Relaxed structures: Sr2HfSnO6

In Sr2HfSnO6, every Hf atom was replaced by Ti, Zr or Nb. Each began in the structure of Sr2HfSnO6, and the atoms and the lattice relaxed within its symmetry.

Sr2TiSnO6 (P4/m), unstable to distortion according to a learned potential, relaxed in PBEsol (VASP):
{"group": "P4/m", "cell": {"a": 5.584, "c": 4.029}, "sites": [["O", "1a", 0, 0, 0], ["O", "1c", 0.5, 0.5, 0], ["O", "4k", 0.2185, 0.2949, 0.5], ["Sn", "1b", 0, 0, 0.5], ["Sr", "2e", 0, 0.5, 0], ["Ti", "1d", 0.5, 0.5, 0.5]]}

Sr2TiSnO6 (P4/m), held on the lattice of Sr2HfSnO6, relaxed in PBEsol (VASP):
{"group": "P4/m", "cell": {"a": 5.692, "c": 4.132}, "sites": [["O", "1a", 0, 0, 0], ["O", "1c", 0.5, 0.5, 0], ["O", "4k", 0.2222, 0.2915, 0.5], ["Sn", "1b", 0, 0, 0.5], ["Sr", "2e", 0, 0.5, 0], ["Ti", "1d", 0.5, 0.5, 0.5]]}
